Relaxed structures: DyLaRu6C4

Biaxial strain was applied to DyLaRu6C4 in the (11-20) plane. Positive strain is tensile. The atoms and the rest of the lattice relaxed, so that the only stress is the imposed one.

DyLaRu6C4 (P6/mmm), spin-polarized, relaxed in PBE:
{"group": "P6/mmm", "cell": {"a": 5.528, "c": 5.816}, "sites": [["C", "2c", "1/3", "2/3", 0], ["C", "2d", "1/3", "2/3", 0.5], ["Dy", "1b", 0, 0, 0.5], ["La", "1a", 0, 0, 0], ["Ru", "6i", 0, 0.5, 0.2545]]}

DyLaRu6C4 (P6/mmm), +1.2% biaxial strain in the (11-20) plane, spin-polarized, relaxed in PBE:
{"group": "Cmmm", "cell": {"a": 5.483, "b": 9.689, "c": 5.885}, "sites": [["C", "4i", 0, 0.3334, 0], ["C", "4j", 0, 0.3345, 0.5], ["Dy", "2d", 0, 0, 0.5], ["La", "2a", 0, 0, 0], ["Ru", "4l", 0, 0.5, 0.2557], ["Ru", "8m", 0.25, 0.25, 0.2544]]}

DyLaRu6C4 (P6/mmm), +2.4% biaxial strain in the (11-20) plane, spin-polarized, relaxed in PBE:
{"group": "Cmmm", "cell": {"a": 5.443, "b": 9.803, "c": 5.955}, "sites": [["C", "4i", 0, 0.3333, 0], ["C", "4j", 0, 0.3358, 0.5], ["Dy", "2d", 0, 0, 0.5], ["La", "2a", 0, 0, 0], ["Ru", "4l", 0, 0.5, 0.2569], ["Ru", "8m", 0.25, 0.25, 0.2542]]}

DyLaRu6C4 (P6/mmm), +3.6% biaxial strain in the (11-20) plane, other dimensions held, spin-polarized, relaxed in PBE:
{"group": "Cmmm", "cell": {"a": 5.527, "b": 9.918, "c": 6.025}, "sites": [["C", "4i", 0, 0.3325, 0], ["C", "4j", 0, 0.3362, 0.5], ["Dy", "2d", 0, 0, 0.5], ["La", "2a", 0, 0, 0], ["Ru", "4l", 0, 0.5, 0.2593], ["Ru", "8m", 0.25, 0.25, 0.2547]]}
